Trigonal Ni2Cd3 from first principles

This crystal was derived from Pd2In3 (P-3m1) by replacing In by Ga, then replacing Ga by Cd, then replacing Pd by Ni.

The geometry is from r2SCAN (our DFT code, 500 eV cutoff) under symmetry constraints. Values from the hybrid HSE06 (our DFT code) and PBEsol (our DFT code) follow a separate relaxation.

Computing times, on virtual CPUs of a shared AMD EPYC server
Method | k-points | One run
r2SCAN (our DFT code) | 10×10×7 | 39 s on 1 CPU
PBEsol (our DFT code) | 10×10×7 | 28 s on 1 CPU
MS-B86bl (VASP) | 10×10×7 | not given
r2SCAN+rVV10 (our DFT code) | 10×10×7 | 26 s on 1 CPU
HSE03 (our DFT code) | 8×8×6 | 43 s on 4 CPUs
HSE06 (our DFT code) | 8×8×6 | 48 s on 4 CPUs
RPA@r2SCAN (VASP) | n/a | not given
PBEsol+DMFT (w2dynamics) | 12×12×8 | not given
One run is the wall time to compute the 5-atom cell from scratch, at fixed geometry with those k-points, plus any analysis of its bands, orbitals and charges, which differs between methods. The RPA's time for a cell covers about twenty starts of its program, on the primitive cell and several k-meshes, which count as one run. DMFT's k-points and times are for primitive cells, which can have fewer atoms, and one run covers its bands and all the iterations of its loop.

The properties listed below are for a state with no moment on Ni. HSE06 tends to make a metal's bands too wide and its moments too large, so a GGA is often nearer to measurement. The density of states is a broadened average over interpolated bands, and can be 20% or more from the value at the Fermi level itself.

Property | Method and value
Formation energy (eV/atom) | r2SCAN gives 0.079, HSE06 gives 0.056, PBEsol gives 0.060
Volume per atom (Å³) | r2SCAN gives 17.23, HSE06 gives 17.54, PBEsol gives 16.86
Bulk modulus (GPa) | HSE06 gives 87, PBEsol gives 102
Density of states at E_F (states/eV per atom) | r2SCAN gives 0.56, HSE06 gives 0.38, PBEsol gives 0.58
Shear modulus (GPa) | PBEsol gives 27
Debye temperature from elasticity (K) | PBEsol gives 226

It has no band gap in r2SCAN. It has none in HSE03 or HSE06 either. Dynamical mean-field theory (PBEsol+DMFT in w2dynamics; U = 8.5 eV and J = 0.93 eV on Ni d) describes the paramagnet at 600 K. Such results depend on U and J. The paramagnet is a Fermi liquid. It has a mass enhancement of 1.3 and no large unscreened d moment.

At 0 K, r2SCAN finds no imaginary vibration at the zone centre. In r2SCAN it is unstable against its elements. The RPA's numerical error is about 5 meV per atom in a crystal with a clear gap and 15 in one without, or at times three times that, so it doesn't resolve smaller differences. Its formation energies count from magnetic elements whose own energies can be 0.1 to 0.2 eV per atom off. In RPA@r2SCAN (VASP), at the r2SCAN geometry, this crystal's formation energy from the elements is 0.038 eV/atom.

The crystal is trigonal (P-3m1). Its primitive cell in extended XYZ format, in Å:
5
Lattice="4.3468 0 0 -2.1734 3.7645 0 0 0 5.2645" pbc="T T T"
Ni 0 2.51 0.693
Ni 2.173 1.255 4.571
Cd 0 0 0
Cd 0 2.51 3.374
Cd 2.173 1.255 1.89